Crystal record: SrCa8Mg4 (I4/mmm)

The starting structure is a calculated one from the Alexandria database (agm006079469).

Structure relaxed by r2SCAN in our DFT code. Relaxed separately: PBEsol (our DFT code), the machine-learned potential PET-OMAD-S and the hybrid HSE06 (our DFT code).

Computing times, on virtual CPUs of a shared AMD EPYC server
Method | k-points | One run
r2SCAN (our DFT code) | 6×6×6 | 1.7 min on 1 CPU
r2SCAN (VASP) | 6×6×6 | not given
PBEsol (our DFT code) | 6×6×6 | 81 s on 1 CPU
rMS-RPBEl (VASP) | 6×6×6 | not given
r2SCAN+SOC (our DFT code) | 6×6×6 | 90 s on 6 CPUs
HSE06 (our DFT code) | 6×6×6 | 41 s on 16 CPUs
PET-OMAD-S | n/a | under 1 s on 1 CPU
One run is the wall time to compute the 13-atom cell from scratch, at fixed geometry with those k-points, plus any analysis of its bands, orbitals and charges, which differs between methods.

HSE06 tends to make a metal's bands too wide and its moments too large, so a GGA is often nearer to measurement. The density of states is a broadened average over interpolated bands, and can be 20% or more from the value at the Fermi level itself. The k-mesh alone can make changes of about 3% in the density of states, so its trend here is hardly resolved.

Method | Formation energy (eV/atom) | Bulk modulus (GPa) | Density of states within 0.4 eV of E_F (states/eV per atom) | Shear modulus (GPa)
r2SCAN | −0.014 | n/a | 0.93 | n/a
PBEsol | −0.019 | 21 | 1.04 | 10
PET-OMAD-S | −0.020 | 20 | n/a | 11
HSE06 | −0.010 | n/a | 0.79 | n/a

At 0 K, PBEsol finds no imaginary vibration at the zone centre.

The crystal is tetragonal (I4/mmm). Its primitive cell in POSCAR format:
SrCa8Mg4
1.0
-5.9777 5.9777 3.4067
5.9777 -5.9777 3.4067
5.9777 5.9777 -3.4067
Mg Ca Sr
4 8 1
Direct
0.5 0.5 0.5
0.5 0 0
0 0 0.5
0 0.5 0
0 0.3438 0.3438
0 0.6562 0.6562
0.3438 0 0.3438
0.6562 0 0.6562
0.5 0.2845 0.7845
0.5 0.7155 0.2155
0.2845 0.5 0.7845
0.7155 0.5 0.2155
0 0 0